Relaxed structures: K4ThO4

Films of K4ThO4 with (010) faces were cut to different thicknesses. Each has the bulk's composition, and bare surfaces. Indices refer to the conventional cell of the ordered crystal (C2/m). The in-plane lattice was held at the bulk's, and all atoms relaxed.

The (010) surface of K4ThO4 (C2/m), 3.7 Å film, relaxed in HSE06:
18
Lattice="11.2997 0.0111 0 -2.0394 8.9092 0 0 0 14.8668" pbc="T T F"
K 2.916 1.124 6.401
K 9.297 2.698 6.444
K -0.037 6.223 6.444
K 6.345 7.796 6.401
O 6.759 3.789 6.844
O 2.502 5.131 6.844
O 0.464 1.728 6.872
Th 4.63 4.46 6.852
O 8.796 7.192 6.872
Th 0 0 8.015
O 9.171 0.682 8.023
O 4.166 2.732 7.995
O 5.094 6.188 7.995
O 0.089 8.238 8.023
K 6.633 1.774 8.423
K 2.628 7.147 8.423
K 1.714 3.336 8.465
K 7.546 5.585 8.465

The (010) surface of K4ThO4 (C2/m), 3.7 Å film, relaxed in PBEsol:
18
Lattice="11.2231 -0.0238 0 -2.053 8.8545 0 0 0 14.8668" pbc="T T F"
K 2.832 1.131 6.362
K 6.338 7.7 6.362
K 9.259 2.649 6.503
K -0.089 6.182 6.503
Th 4.585 4.415 6.755
O 0.442 1.724 6.948
O 6.708 3.773 6.869
O 2.462 5.058 6.869
O 8.728 7.107 6.948
O 4.143 2.692 7.919
O 5.027 6.139 7.919
O 9.1 0.619 7.998
O 0.07 8.212 7.998
Th 0 0 8.112
K 6.549 1.743 8.364
K 2.621 7.088 8.364
K 1.753 3.285 8.505
K 7.418 5.546 8.505

The (010) surface of K4ThO4 (C2/m), 3.7 Å film, relaxed in r2SCAN:
18
Lattice="11.2863 -0.0088 0 -2.0527 8.8838 0 0 0 14.8668" pbc="T T F"
K 2.866 1.151 6.348
K 6.367 7.724 6.348
K 9.286 2.697 6.477
K -0.052 6.178 6.477
Th 4.617 4.437 6.805
O 0.443 1.738 6.908
O 6.758 3.794 6.87
O 2.475 5.081 6.87
O 8.79 7.137 6.908
O 9.145 0.635 7.997
O 4.174 2.699 7.958
O 5.06 6.175 7.958
O 0.089 8.24 7.997
Th 0 0 8.062
K 6.617 1.731 8.389
K 2.617 7.144 8.389
K 1.75 3.287 8.519
K 7.483 5.588 8.519

The (010) surface of K4ThO4 (C2/m), 5.6 Å film, relaxed in HSE06:
27
Lattice="11.2997 0.0111 0 -2.0394 8.9092 0 0 0 16.7336" pbc="T T F"
K 9.298 2.27 6.254
O 6.417 3.425 6.309
O 2.844 5.496 6.309
K -0.038 6.65 6.254
K 2.726 1.219 6.504
K 6.534 7.701 6.504
Th 4.63 4.46 6.617
O 0.357 1.686 6.828
O 8.903 7.234 6.828
Th 0 0 8.367
O 8.879 0.571 8.367
K 6.535 1.783 8.367
O 3.961 3.165 8.367
K 1.168 3.585 8.367
K 8.092 5.335 8.367
O 5.3 5.755 8.367
K 2.725 7.138 8.367
O 0.381 8.349 8.367
O 0.357 1.686 9.905
O 8.903 7.234 9.905
Th 4.63 4.46 10.116
K 2.726 1.219 10.23
K 6.534 7.701 10.23
O 6.417 3.425 10.425
O 2.844 5.496 10.425
K 9.298 2.27 10.479
K -0.038 6.65 10.479

The (010) surface of K4ThO4 (C2/m), 5.6 Å film, relaxed in PBEsol:
27
Lattice="11.2231 -0.0238 0 -2.053 8.8545 0 0 0 16.7336" pbc="T T F"
K 9.231 2.245 6.298
K -0.06 6.586 6.298
O 6.413 3.432 6.405
O 2.757 5.398 6.405
K 2.708 1.222 6.527
K 6.462 7.609 6.527
Th 4.585 4.415 6.619
O 0.355 1.687 6.843
O 8.815 7.144 6.843
Th 0 0 8.367
O 8.809 0.532 8.367
K 6.465 1.743 8.367
O 3.949 3.111 8.367
K 1.188 3.594 8.367
K 7.982 5.237 8.367
O 5.221 5.719 8.367
K 2.705 7.088 8.367
O 0.361 8.299 8.367
O 0.355 1.687 9.891
O 8.815 7.144 9.891
Th 4.585 4.415 10.115
K 2.708 1.222 10.206
K 6.462 7.609 10.206
O 6.413 3.432 10.328
O 2.757 5.398 10.328
K 9.231 2.245 10.435
K -0.06 6.586 10.435

The (010) surface of K4ThO4 (C2/m), 5.6 Å film, relaxed in r2SCAN:
27
Lattice="11.2863 -0.0088 0 -2.0527 8.8838 0 0 0 16.7336" pbc="T T F"
K 9.252 2.272 6.287
K -0.019 6.603 6.287
O 6.447 3.44 6.377
O 2.787 5.435 6.377
K 2.719 1.24 6.51
K 6.515 7.635 6.51
Th 4.617 4.437 6.611
O 0.344 1.699 6.832
O 8.889 7.176 6.832
Th 0 0 8.367
O 8.845 0.538 8.367
K 6.491 1.736 8.367
O 3.968 3.126 8.367
K 1.188 3.617 8.367
K 8.046 5.258 8.367
O 5.266 5.749 8.367
K 2.743 7.139 8.367
O 0.389 8.337 8.367
O 0.344 1.699 9.901
O 8.889 7.176 9.901
Th 4.617 4.437 10.123
K 2.719 1.24 10.223
K 6.515 7.635 10.223
K 9.252 2.272 10.447
O 6.447 3.44 10.357
O 2.787 5.435 10.357
K -0.019 6.603 10.447

The (010) surface of K4ThO4 (C2/m), 7.5 Å film, relaxed in HSE06:
36
Lattice="11.2997 0.0111 0 -2.0394 8.9092 0 0 0 18.6004" pbc="T T F"
K 9.294 2.447 6.227
K -0.034 6.473 6.227
O 6.628 3.679 6.428
O 2.632 5.242 6.428
K 2.798 1.256 6.478
K 6.463 7.665 6.478
Th 4.63 4.46 6.678
O 0.383 1.721 6.922
O 8.878 7.199 6.922
Th 0 0 8.206
O 9.034 0.661 8.151
O 4.119 3.007 8.227
O 5.141 5.913 8.227
O 0.227 8.26 8.151
K 6.606 1.99 8.385
K 1.477 3.565 8.411
K 7.783 5.356 8.411
K 2.654 6.93 8.385
K 3.153 0.896 10.19
K 9.324 2.481 10.215
K -0.064 6.439 10.215
K 6.107 8.025 10.19
O 0.511 1.453 10.373
O 6.896 3.811 10.45
Th 4.63 4.46 10.394
O 2.364 5.11 10.45
O 8.749 7.467 10.373
O 4.247 2.739 11.679
O 5.013 6.181 11.679
Th 0 0 11.922
K 1.833 3.204 12.122
K 7.428 5.716 12.122
O 9.302 0.793 12.173
O -0.042 8.128 12.173
K 6.636 2.024 12.373
K 2.625 6.896 12.373

The (010) surface of K4ThO4 (C2/m), 7.5 Å film, relaxed in PBEsol:
36
Lattice="11.2231 -0.0238 0 -2.053 8.8545 0 0 0 18.6004" pbc="T T F"
K 9.241 2.393 6.269
K -0.071 6.438 6.269
K 2.771 1.246 6.507
O 6.587 3.641 6.505
O 2.583 5.19 6.505
K 6.399 7.585 6.507
Th 4.585 4.415 6.652
O 0.377 1.721 6.956
O 8.793 7.11 6.956
O 8.965 0.627 8.156
O 4.079 2.982 8.224
O 5.092 5.849 8.224
O 0.205 8.204 8.156
Th 0 0 8.254
K 6.538 1.954 8.409
K 1.46 3.547 8.415
K 7.71 5.283 8.415
K 2.632 6.876 8.409
K 3.125 0.868 10.186
K 9.27 2.437 10.191
K -0.1 6.394 10.191
K 6.045 7.963 10.186
Th 4.585 4.415 10.346
O 0.507 1.433 10.377
O 6.843 3.765 10.445
O 2.327 5.066 10.445
O 8.664 7.397 10.377
O 4.208 2.695 11.645
O 4.962 6.136 11.645
Th 0 0 11.949
O 9.221 0.751 12.096
K 1.814 3.17 12.093
K 7.356 5.661 12.093
O -0.051 8.08 12.096
K 6.567 1.999 12.331
K 2.603 6.832 12.331

The (010) surface of K4ThO4 (C2/m), 7.5 Å film, relaxed in r2SCAN:
36
Lattice="11.2863 -0.0088 0 -2.0527 8.8838 0 0 0 18.6004" pbc="T T F"
K 9.25 2.447 6.237
K -0.017 6.428 6.237
K 2.791 1.275 6.465
O 6.631 3.66 6.489
O 2.603 5.215 6.489
K 6.443 7.6 6.465
Th 4.617 4.437 6.681
O 0.369 1.738 6.912
O 8.865 7.137 6.912
O 9.01 0.633 8.132
O 0.223 8.242 8.132
Th 0 0 8.195
O 4.105 2.981 8.24
O 5.129 5.894 8.24
K 6.585 1.96 8.427
K 1.465 3.543 8.436
K 7.768 5.332 8.436
K 2.648 6.915 8.427
K 3.151 0.894 10.164
K 9.318 2.469 10.173
K -0.084 6.406 10.173
K 6.082 7.98 10.164
O 0.512 1.457 10.361
Th 4.617 4.437 10.405
O 8.721 7.418 10.361
O 6.893 3.796 10.468
O 2.341 5.079 10.468
O 4.248 2.7 11.689
O 4.985 6.175 11.689
Th 0 0 11.919
O 9.272 0.769 12.112
K 1.826 3.163 12.135
K 7.408 5.712 12.135
O -0.039 8.106 12.112
K 6.653 1.982 12.364
K 2.581 6.893 12.364
